Relaxed structures: PdNiSi4

One point defect at a time was put into PdNiSi4: Ni-on-Si antisite (10-fold site); Ni vacancy; Pd-on-Ni antisite. The perfect cell has 24 atoms. Its lattice was held, and the atoms relaxed.

A neutral Pd-on-Ni antisite in PdNiSi4 (R-3m), 24-atom cell, relaxed in PBEsol (VASP):
{"group": "R-3m", "cell": {"a": 7.882, "c": 19.382}, "sites": [["Ni", "9e", 0, 0.5, 0], ["Pd", "3a", 0, 0, 0], ["Pd", "3b", 0, 0, 0.5], ["Pd", "9d", 0, 0.5, 0.5], ["Si", "6c", 0, 0, 0.1248], ["Si", "6c", 0, 0, 0.3716], ["Si", "18h", 0.0004, 0.5002, 0.1197], ["Si", "18h", 0.0113, 0.5056, 0.3719]]}
